Relaxed structures: Bi5SbS3Te6

One point defect at a time was put into a sheet of Bi5SbS3Te6: S vacancy (site 1 of 3); S vacancy (site 2 of 3); Bi-on-S antisite (site 2 of 3). The perfect cell has 30 atoms. Its lattice was held, and the atoms relaxed.

A sheet of Bi5SbS3Te6, relaxed in r2SCAN:
30
Lattice="11.2882 0.0018 0 -1.6101 8.3694 0 0 0 20.6247" pbc="T T F"
Te 5.662 3.258 6.449
Te 4.857 7.443 6.449
S 2.466 0.475 6.892
S 1.661 4.66 6.892
S 9.584 1.844 7.098
S 8.779 6.029 7.098
Bi 4.775 0.917 8.155
Bi 0.801 2.325 8.196
Bi 3.97 5.102 8.155
Bi -0.004 6.51 8.196
Bi 8.009 3.713 8.425
Bi 7.204 7.898 8.425
Te 0.067 0.012 10.273
S 7.309 1.402 10.303
Te 3.208 2.787 10.301
Te -0.738 4.197 10.273
S 6.504 5.587 10.303
Te 2.403 6.972 10.301
Sb 5.751 3.279 12.09
Sb 4.946 7.463 12.09
Bi 9.577 1.844 12.262
Bi 8.772 6.029 12.262
Bi 2.431 0.467 12.391
Bi 1.626 4.652 12.391
Te 5.062 0.972 13.859
Te 4.257 5.156 13.859
Te 7.968 3.704 14.019
Te 7.163 7.889 14.019
Te 0.71 2.306 14.103
Te -0.095 6.49 14.103

A neutral S vacancy (site 1 of 3) in a sheet of Bi5SbS3Te6, 30-atom cell, relaxed in r2SCAN:
29
Lattice="11.2882 0.0018 0 -1.6101 8.3694 0 0 0 20.6247" pbc="T T F"
Te 5.616 3.284 6.425
Te 4.878 7.506 6.423
S 2.477 0.394 6.914
S 1.634 4.667 6.87
S 8.799 6.098 7.054
Bi 0.661 1.934 8.14
Bi 3.94 5.152 8.075
Bi 7.557 8.09 8.142
Bi 4.847 0.946 8.153
Bi 0.143 6.385 8.212
Bi 7.853 3.93 8.55
S 6.443 5.364 10.158
S 7.186 1.645 10.293
Te 3.208 2.804 10.285
Te -0.787 4.133 10.277
Te 2.423 6.982 10.308
Te -1.584 8.356 10.293
Sb 5.763 3.235 11.797
Bi 9.592 1.864 12.341
Bi 2.465 0.497 12.382
Bi 1.657 4.669 12.37
Bi 8.837 5.953 12.435
Sb 4.883 7.451 12.419
Te 5.011 1.007 13.906
Te 4.175 5.164 13.947
Te 0.737 2.315 14.106
Te 7.969 3.687 14.063
Te -0.072 6.504 14.13
Te 7.182 7.892 14.15

A neutral S vacancy (site 1 of 3) in a sheet of Bi5SbS3Te6, 30-atom cell, relaxed in PBEsol:
29
Lattice="11.1455 0.0034 0 -1.5885 8.2573 0 0 0 20.6247" pbc="T T F"
Te 5.604 3.245 6.498
Te 4.854 7.369 6.499
S 2.469 0.458 6.944
S 1.619 4.529 6.948
S 8.624 6.011 7.15
Bi 4.803 0.923 8.228
Bi 0.737 2.127 8.197
Bi 3.917 5.055 8.204
Bi 0.024 6.378 8.203
Bi 7.242 7.997 8.362
Bi 7.786 3.841 8.579
S 6.367 5.387 10.235
S 7.183 1.424 10.275
Te 3.135 2.733 10.282
Te -0.723 4.103 10.262
Te 2.361 6.886 10.313
Te -1.511 8.241 10.301
Sb 5.667 3.238 11.919
Sb 4.872 7.412 12.075
Bi 9.458 1.814 12.234
Bi 8.695 5.908 12.308
Bi 2.402 0.466 12.414
Bi 1.616 4.585 12.365
Te 5.022 0.943 13.828
Te 4.247 5.081 13.779
Te 7.833 3.625 13.987
Te 7.073 7.78 14.015
Te 0.679 2.279 14.096
Te -0.1 6.375 14.115

A neutral S vacancy (site 2 of 3) in a sheet of Bi5SbS3Te6, 30-atom cell, relaxed in r2SCAN:
29
Lattice="11.2882 0.0018 0 -1.6101 8.3694 0 0 0 20.6247" pbc="T T F"
Te 5.588 3.336 6.357
Te 4.724 7.583 6.409
S 1.743 4.59 6.931
S 9.455 1.852 7.043
S 8.859 5.746 7.018
Bi 4.54 1.084 8.065
Bi 4.025 5.271 8.1
Bi 1.351 2.217 8.173
Bi 7.99 3.597 8.238
Bi -0.16 6.197 8.283
Bi 7.107 8.087 8.438
Te 0.075 0.013 10.224
Te -0.764 4.118 10.248
S 7.42 1.145 10.305
Te 3.281 2.861 10.278
Te 2.398 7.047 10.253
S 6.418 5.793 10.459
Sb 5.032 7.399 11.89
Bi 8.8 6.039 12.177
Bi 9.584 1.734 12.315
Bi 2.478 0.522 12.412
Bi 1.622 4.734 12.384
Sb 5.681 3.28 12.532
Te 4.961 0.994 14.044
Te 4.177 5.205 13.983
Te 7.17 7.841 14.008
Te 0.703 2.358 14.08
Te 8.033 3.736 14.077
Te -0.067 6.533 14.076

A neutral S vacancy (site 2 of 3) in a sheet of Bi5SbS3Te6, 30-atom cell, relaxed in PBEsol:
29
Lattice="11.1455 0.0034 0 -1.5885 8.2573 0 0 0 20.6247" pbc="T T F"
Te 5.568 3.175 6.485
Te 4.75 7.405 6.503
S 1.65 4.588 6.96
S 9.472 1.852 7.144
S 8.653 5.906 7.159
Bi 4.453 0.868 8.097
Bi 3.984 5.063 8.203
Bi 0.014 6.401 8.243
Bi 0.852 2.291 8.251
Bi 7.884 3.636 8.43
Bi 7.085 7.81 8.479
Te -0.715 4.143 10.24
Te 0.094 0.014 10.282
Te 3.19 2.742 10.283
S 6.355 5.576 10.299
Te 2.362 6.905 10.262
S 7.278 1.323 10.398
Sb 4.921 7.373 11.99
Sb 5.689 3.236 12.094
Bi 9.44 1.807 12.204
Bi 8.677 5.946 12.225
Bi 2.43 0.485 12.387
Bi 1.655 4.584 12.383
Te 5.041 0.984 13.841
Te 4.241 5.088 13.848
Te 7.869 3.658 14.001
Te 7.045 7.771 13.971
Te 0.723 2.292 14.079
Te -0.09 6.389 14.059

A neutral Bi-on-S antisite (site 2 of 3) in a sheet of Bi5SbS3Te6, 30-atom cell, spin-polarized, relaxed in r2SCAN:
30
Lattice="11.2882 0.0018 0 -1.6101 8.3694 0 0 0 20.6247" pbc="T T F"
Bi 2.329 0.504 6.249
Te 5.688 3.306 6.416
Te 4.873 7.439 6.471
S 1.648 4.648 6.883
S 9.604 1.996 7.065
S 8.809 5.942 7.059
Bi 4.768 0.949 8.047
Bi 0.005 6.509 8.121
Bi 0.761 2.365 8.2
Bi 3.953 5.117 8.187
Bi 8.101 3.755 8.31
Bi 7.183 7.871 8.556
Te 3.23 2.78 10.325
S 6.401 5.833 10.274
Te 2.393 7 10.262
Te -1.528 8.352 10.301
S 7.426 1.133 10.402
Te 10.446 4.195 10.415
Sb 5.037 7.483 11.906
Bi 9.628 1.821 12.312
Bi 2.438 0.478 12.432
Sb 5.674 3.231 12.383
Bi 1.656 4.632 12.361
Bi 8.829 6.026 12.379
Te 5.029 0.939 13.939
Te 4.221 5.114 13.928
Te 7.081 7.861 14.036
Te 0.747 2.316 14.138
Te 8 3.671 14.125
Te -0.065 6.486 14.148

A neutral Bi-on-S antisite (site 2 of 3) in a sheet of Bi5SbS3Te6, 30-atom cell, spin-polarized, relaxed in PBEsol:
30
Lattice="11.1455 0.0034 0 -1.5885 8.2573 0 0 0 20.6247" pbc="T T F"
Bi 2.411 0.508 6.293
Te 5.645 3.26 6.501
Te 4.824 7.349 6.508
S 1.644 4.581 6.919
S 9.443 1.884 7.117
S 8.662 5.903 7.114
Bi 0.011 6.422 8.14
Bi 4.761 0.939 8.19
Bi 0.757 2.312 8.196
Bi 3.947 5.055 8.271
Bi 7.943 3.696 8.464
Bi 7.117 7.79 8.522
Te 3.15 2.736 10.319
S 6.334 5.594 10.288
Te 2.342 6.902 10.29
Te -1.48 8.244 10.286
S 7.275 1.274 10.384
Te -0.767 4.156 10.382
Sb 4.905 7.365 12.002
Sb 5.654 3.198 12.11
Bi 9.47 1.798 12.224
Bi 8.665 5.949 12.278
Bi 2.394 0.465 12.44
Bi 1.616 4.578 12.397
Te 4.241 5.053 13.849
Te 5.016 0.962 13.863
Te 7.858 3.622 14.013
Te 7.004 7.773 14.022
Te 0.693 2.277 14.127
Te -0.119 6.389 14.124
